Relaxed structures: AgGaS2

Biaxial strain was applied to AgGaS2 in the (001) plane. Positive strain is tensile. Indices refer to the conventional cell of the ordered crystal (I-42d). The atoms and the rest of the lattice relaxed, so that the only stress is the imposed one.

AgGaS2 (I-42d), +1% biaxial strain in the (001) plane, relaxed in PBE (GPAW):
{"group": "I-42d", "cell": {"a": 5.842, "c": 10.531}, "sites": [["Ag", "4a", 0, 0, 0], ["Ga", "4b", 0, 0, 0.5], ["S", "8d", 0.2154, 0.75, 0.625]]}

AgGaS2 (I-42d), +2% biaxial strain in the (001) plane, relaxed in PBE (GPAW):
{"group": "I-42d", "cell": {"a": 5.9, "c": 10.378}, "sites": [["Ag", "4a", 0, 0, 0], ["Ga", "4b", 0, 0, 0.5], ["S", "8d", 0.2146, 0.75, 0.625]]}

AgGaS2 (I-42d), +3% biaxial strain in the (001) plane, relaxed in PBE (GPAW):
{"group": "I-42d", "cell": {"a": 5.958, "c": 10.223}, "sites": [["Ag", "4b", 0, 0, 0.5], ["Ga", "4a", 0, 0, 0], ["S", "8d", 0.2137, 0.75, 0.125]]}

AgGaS2 (I-42d), +3% biaxial strain in the (001) plane, other dimensions held, relaxed in PBE (GPAW):
{"group": "I-42d", "cell": {"a": 5.958, "c": 10.682}, "sites": [["Ag", "4b", 0, 0, 0.5], ["Ga", "4a", 0, 0, 0], ["S", "8d", 0.2118, 0.75, 0.125]]}
